Relaxed structures: WMoSi4

In WMoSi4, every Mo atom was replaced by V or Nb. Each began in the structure of WMoSi4, and the atoms and the lattice relaxed within its symmetry.

WVSi4 (P4/mmm), relaxed in PBE (ABINIT):
{"group": "P4/mmm", "cell": {"a": 3.187, "c": 7.84}, "sites": [["Si", "2g", 0, 0, 0.3285], ["Si", "2h", 0.5, 0.5, 0.1599], ["V", "1a", 0, 0, 0], ["W", "1d", 0.5, 0.5, 0.5]]}

WNbSi4 (P4/mmm), relaxed in PBE (ABINIT):
{"group": "P4/mmm", "cell": {"a": 3.251, "c": 8.062}, "sites": [["Nb", "1a", 0, 0, 0], ["Si", "2g", 0, 0, 0.3364], ["Si", "2h", 0.5, 0.5, 0.1706], ["W", "1d", 0.5, 0.5, 0.5]]}
